Relaxed structures: HfSn3SSe7

In HfSn3SSe7, every Hf atom was replaced by Ti or Zr. Each began in the structure of HfSn3SSe7, and the atoms and the lattice relaxed within its symmetry.

HfSn3SSe7 (P3m1), relaxed in rVV10 (our DFT code):
{"group": "P3m1", "cell": {"a": 3.87, "c": 24.381}, "sites": [["Hf", "1b", "1/3", "2/3", 0.0009], ["S", "1a", 0, 0, 0.4351], ["Se", "1a", 0, 0, 0.1875], ["Se", "1a", 0, 0, 0.6808], ["Se", "1a", 0, 0, 0.937], ["Se", "1c", "2/3", "1/3", 0.0646], ["Se", "1c", "2/3", "1/3", 0.3209], ["Se", "1c", "2/3", "1/3", 0.5616], ["Se", "1c", "2/3", "1/3", 0.8144], ["Sn", "1b", "1/3", "2/3", 0.2543], ["Sn", "1b", "1/3", "2/3", 0.4952], ["Sn", "1b", "1/3", "2/3", 0.7477]]}

HfSn3SSe7 (P3m1), relaxed in LDA (VASP):
{"group": "P3m1", "cell": {"a": 3.749, "c": 23.71}, "sites": [["Hf", "1b", "1/3", "2/3", 0.0009], ["S", "1a", 0, 0, 0.4343], ["Se", "1a", 0, 0, 0.1861], ["Se", "1a", 0, 0, 0.6808], ["Se", "1a", 0, 0, 0.9361], ["Se", "1c", "2/3", "1/3", 0.0655], ["Se", "1c", "2/3", "1/3", 0.3209], ["Se", "1c", "2/3", "1/3", 0.5624], ["Se", "1c", "2/3", "1/3", 0.8157], ["Sn", "1b", "1/3", "2/3", 0.2536], ["Sn", "1b", "1/3", "2/3", 0.4953], ["Sn", "1b", "1/3", "2/3", 0.7484]]}

HfSn3SSe7 (P3m1), relaxed in r2SCAN+D3(BJ)-ATM+SOC (our DFT code):
{"group": "P3m1", "cell": {"a": 3.789, "c": 24.962}, "sites": [["Hf", "1b", "1/3", "2/3", 0.0008], ["S", "1a", 0, 0, 0.4385], ["Se", "1a", 0, 0, 0.1889], ["Se", "1a", 0, 0, 0.6856], ["Se", "1a", 0, 0, 0.9389], ["Se", "1c", "2/3", "1/3", 0.0625], ["Se", "1c", "2/3", "1/3", 0.3159], ["Se", "1c", "2/3", "1/3", 0.5589], ["Se", "1c", "2/3", "1/3", 0.8127], ["Sn", "1b", "1/3", "2/3", 0.2525], ["Sn", "1b", "1/3", "2/3", 0.4957], ["Sn", "1b", "1/3", "2/3", 0.7492]]}

HfSn3SSe7 (P3m1), relaxed in HSE06+D3 (VASP):
{"group": "P3m1", "cell": {"a": 3.773, "c": 25.27}, "sites": [["Hf", "1b", "1/3", "2/3", 0.0005], ["S", "1a", 0, 0, 0.4403], ["Se", "1a", 0, 0, 0.1898], ["Se", "1a", 0, 0, 0.6868], ["Se", "1a", 0, 0, 0.9395], ["Se", "1c", "2/3", "1/3", 0.0615], ["Se", "1c", "2/3", "1/3", 0.3144], ["Se", "1c", "2/3", "1/3", 0.5583], ["Se", "1c", "2/3", "1/3", 0.8114], ["Sn", "1b", "1/3", "2/3", 0.2521], ["Sn", "1b", "1/3", "2/3", 0.4963], ["Sn", "1b", "1/3", "2/3", 0.7491]]}

TiSn3SSe7 (P3m1), relaxed in rVV10 (our DFT code):
{"group": "P3m1", "cell": {"a": 3.829, "c": 24.184}, "sites": [["S", "1a", 0, 0, 0.4342], ["Se", "1a", 0, 0, 0.1813], ["Se", "1a", 0, 0, 0.6847], ["Se", "1a", 0, 0, 0.9411], ["Se", "1c", "2/3", "1/3", 0.0606], ["Se", "1c", "2/3", "1/3", 0.3169], ["Se", "1c", "2/3", "1/3", 0.5628], ["Se", "1c", "2/3", "1/3", 0.8205], ["Sn", "1b", "1/3", "2/3", 0.2492], ["Sn", "1b", "1/3", "2/3", 0.4952], ["Sn", "1b", "1/3", "2/3", 0.7527], ["Ti", "1b", "1/3", "2/3", 0.0009]]}

TiSn3SSe7 (P3m1), relaxed in LDA (VASP):
{"group": "P3m1", "cell": {"a": 3.712, "c": 23.3}, "sites": [["S", "1a", 0, 0, 0.4327], ["Se", "1a", 0, 0, 0.177], ["Se", "1a", 0, 0, 0.6861], ["Se", "1a", 0, 0, 0.9398], ["Se", "1c", "2/3", "1/3", 0.0618], ["Se", "1c", "2/3", "1/3", 0.3155], ["Se", "1c", "2/3", "1/3", 0.5643], ["Se", "1c", "2/3", "1/3", 0.8247], ["Sn", "1b", "1/3", "2/3", 0.2464], ["Sn", "1b", "1/3", "2/3", 0.4953], ["Sn", "1b", "1/3", "2/3", 0.7554], ["Ti", "1b", "1/3", "2/3", 0.0008]]}

TiSn3SSe7 (P3m1), relaxed in r2SCAN+D3(BJ)-ATM+SOC (our DFT code):
{"group": "P3m1", "cell": {"a": 3.747, "c": 24.761}, "sites": [["S", "1a", 0, 0, 0.4375], ["Se", "1a", 0, 0, 0.1835], ["Se", "1a", 0, 0, 0.6888], ["Se", "1a", 0, 0, 0.9428], ["Se", "1c", "2/3", "1/3", 0.0587], ["Se", "1c", "2/3", "1/3", 0.3126], ["Se", "1c", "2/3", "1/3", 0.56], ["Se", "1c", "2/3", "1/3", 0.8181], ["Sn", "1b", "1/3", "2/3", 0.2481], ["Sn", "1b", "1/3", "2/3", 0.4957], ["Sn", "1b", "1/3", "2/3", 0.7535], ["Ti", "1b", "1/3", "2/3", 0.0008]]}

TiSn3SSe7 (P3m1), relaxed in HSE06+D3 (VASP):
{"group": "P3m1", "cell": {"a": 3.73, "c": 25.111}, "sites": [["S", "1a", 0, 0, 0.4392], ["Se", "1a", 0, 0, 0.1852], ["Se", "1a", 0, 0, 0.6894], ["Se", "1a", 0, 0, 0.9435], ["Se", "1c", "2/3", "1/3", 0.0576], ["Se", "1c", "2/3", "1/3", 0.3118], ["Se", "1c", "2/3", "1/3", 0.5592], ["Se", "1c", "2/3", "1/3", 0.8161], ["Sn", "1b", "1/3", "2/3", 0.2485], ["Sn", "1b", "1/3", "2/3", 0.4962], ["Sn", "1b", "1/3", "2/3", 0.7528], ["Ti", "1b", "1/3", "2/3", 0.0006]]}

ZrSn3SSe7 (P3m1), relaxed in rVV10 (our DFT code):
{"group": "P3m1", "cell": {"a": 3.878, "c": 24.299}, "sites": [["S", "1a", 0, 0, 0.435], ["Se", "1a", 0, 0, 0.1873], ["Se", "1a", 0, 0, 0.6808], ["Se", "1a", 0, 0, 0.9361], ["Se", "1c", "2/3", "1/3", 0.0656], ["Se", "1c", "2/3", "1/3", 0.321], ["Se", "1c", "2/3", "1/3", 0.5617], ["Se", "1c", "2/3", "1/3", 0.8146], ["Sn", "1b", "1/3", "2/3", 0.2542], ["Sn", "1b", "1/3", "2/3", 0.4951], ["Sn", "1b", "1/3", "2/3", 0.7478], ["Zr", "1b", "1/3", "2/3", 0.0009]]}

ZrSn3SSe7 (P3m1), relaxed in LDA (VASP):
{"group": "P3m1", "cell": {"a": 3.759, "c": 23.594}, "sites": [["S", "1a", 0, 0, 0.4342], ["Se", "1a", 0, 0, 0.1857], ["Se", "1a", 0, 0, 0.6808], ["Se", "1a", 0, 0, 0.9347], ["Se", "1c", "2/3", "1/3", 0.0669], ["Se", "1c", "2/3", "1/3", 0.3209], ["Se", "1c", "2/3", "1/3", 0.5626], ["Se", "1c", "2/3", "1/3", 0.8161], ["Sn", "1b", "1/3", "2/3", 0.2534], ["Sn", "1b", "1/3", "2/3", 0.4953], ["Sn", "1b", "1/3", "2/3", 0.7486], ["Zr", "1b", "1/3", "2/3", 0.0009]]}

ZrSn3SSe7 (P3m1), relaxed in r2SCAN+D3(BJ)-ATM+SOC (our DFT code):
{"group": "P3m1", "cell": {"a": 3.799, "c": 24.877}, "sites": [["S", "1a", 0, 0, 0.4384], ["Se", "1a", 0, 0, 0.1885], ["Se", "1a", 0, 0, 0.6858], ["Se", "1a", 0, 0, 0.9379], ["Se", "1c", "2/3", "1/3", 0.0636], ["Se", "1c", "2/3", "1/3", 0.3158], ["Se", "1c", "2/3", "1/3", 0.5589], ["Se", "1c", "2/3", "1/3", 0.813], ["Sn", "1b", "1/3", "2/3", 0.2522], ["Sn", "1b", "1/3", "2/3", 0.4956], ["Sn", "1b", "1/3", "2/3", 0.7494], ["Zr", "1b", "1/3", "2/3", 0.0008]]}

ZrSn3SSe7 (P3m1), relaxed in HSE06+D3 (VASP):
{"group": "P3m1", "cell": {"a": 3.783, "c": 25.216}, "sites": [["S", "1a", 0, 0, 0.4402], ["Se", "1a", 0, 0, 0.1896], ["Se", "1a", 0, 0, 0.687], ["Se", "1a", 0, 0, 0.9386], ["Se", "1c", "2/3", "1/3", 0.0625], ["Se", "1c", "2/3", "1/3", 0.3142], ["Se", "1c", "2/3", "1/3", 0.5582], ["Se", "1c", "2/3", "1/3", 0.8117], ["Sn", "1b", "1/3", "2/3", 0.2519], ["Sn", "1b", "1/3", "2/3", 0.4962], ["Sn", "1b", "1/3", "2/3", 0.7494], ["Zr", "1b", "1/3", "2/3", 0.0006]]}
